Relaxed structures: SnSi2

Films of SnSi2 with (100) faces were cut to different thicknesses. Hydrogen caps every broken bond. Indices refer to the conventional cell of the ordered crystal (I41/amd). On the cubic axes of the simpler crystal in which Si and Sn aren't told apart, (100) is of the type {110}. The in-plane lattice was held at the bulk's, and all atoms relaxed.

The (100) surface of SnSi2 (I41/amd), 4.1 Å film, hydrogen-capped, relaxed in PBEsol (VASP):
24
Lattice="17.4829 0 0 0 4.092 0 0 0 17.8326" pbc="T T F"
H 5.369 0 6.539
H 7.743 2.046 6.539
H 16.831 0 6.607
H 13.764 2.046 6.607
H 11.105 0 6.746
H 2.007 2.046 6.746
Si 15.924 0 7.81
Si 14.671 2.046 7.81
Sn 4.391 0 7.958
Si 10.239 0 7.978
Si 2.874 2.046 7.978
Sn 8.721 2.046 7.958
Si 11.615 0 9.855
Sn 17.463 0 9.875
Si 1.497 2.046 9.855
Sn 13.132 2.046 9.875
Si 5.93 0 10.022
Si 7.182 2.046 10.022
H 10.749 0 11.087
H 2.363 2.046 11.087
H 5.022 0 11.226
H 8.09 2.046 11.226
H 16.485 0 11.294
H 14.11 2.046 11.294

The (100) surface of SnSi2 (I41/amd), 6.1 Å film, hydrogen-capped, relaxed in PBEsol (VASP):
30
Lattice="17.4829 0 0 0 4.092 0 0 0 19.8787" pbc="T T F"
H 5.224 0 6.439
H 7.888 2.046 6.439
H 16.843 0 6.634
H 13.752 2.046 6.634
H 11.223 0 6.814
H 1.889 2.046 6.814
Si 15.924 0 7.831
Si 14.671 2.046 7.831
Sn 4.323 0 7.911
Sn 8.789 2.046 7.911
Si 10.31 0 8.014
Si 2.802 2.046 8.014
Si 5.92 0 9.939
Si 11.628 0 9.939
Sn 17.419 0 9.939
Si 1.484 2.046 9.939
Si 7.192 2.046 9.939
Sn 13.176 2.046 9.939
Si 10.31 0 11.865
Si 2.802 2.046 11.865
Sn 4.323 0 11.968
Si 15.924 0 12.048
Sn 8.789 2.046 11.968
Si 14.671 2.046 12.048
H 11.223 0 13.064
H 1.889 2.046 13.064
H 16.843 0 13.244
H 13.752 2.046 13.244
H 5.224 0 13.439
H 7.888 2.046 13.439

The (100) surface of SnSi2 (I41/amd), 8.2 Å film, hydrogen-capped, relaxed in PBEsol (VASP):
36
Lattice="17.4829 0 0 0 4.092 0 0 0 21.9248" pbc="T T F"
H 5.049 0 6.32
H 8.063 2.046 6.32
H 16.835 0 6.695
H 13.76 2.046 6.695
H 11.371 0 6.889
H 1.741 2.046 6.889
Sn 4.231 0 7.84
Sn 8.881 2.046 7.84
Si 15.925 0 7.898
Si 14.67 2.046 7.898
Si 10.392 0 8.036
Si 2.72 2.046 8.036
Si 5.922 0 9.789
Si 7.19 2.046 9.789
Si 11.623 0 10.022
Sn 17.417 0 10.014
Si 1.49 2.046 10.022
Sn 13.178 2.046 10.014
Sn 4.436 0 11.91
Si 10.231 0 11.902
Si 2.881 2.046 11.902
Sn 8.676 2.046 11.91
Si 15.932 0 12.136
Si 14.663 2.046 12.136
Si 11.462 0 13.889
Si 1.651 2.046 13.889
Si 5.929 0 14.026
Si 7.183 2.046 14.026
Sn 0.14 0 14.085
Sn 12.972 2.046 14.085
H 10.482 0 15.036
H 2.63 2.046 15.036
H 5.019 0 15.23
H 8.093 2.046 15.23
H 16.805 0 15.605
H 13.79 2.046 15.605
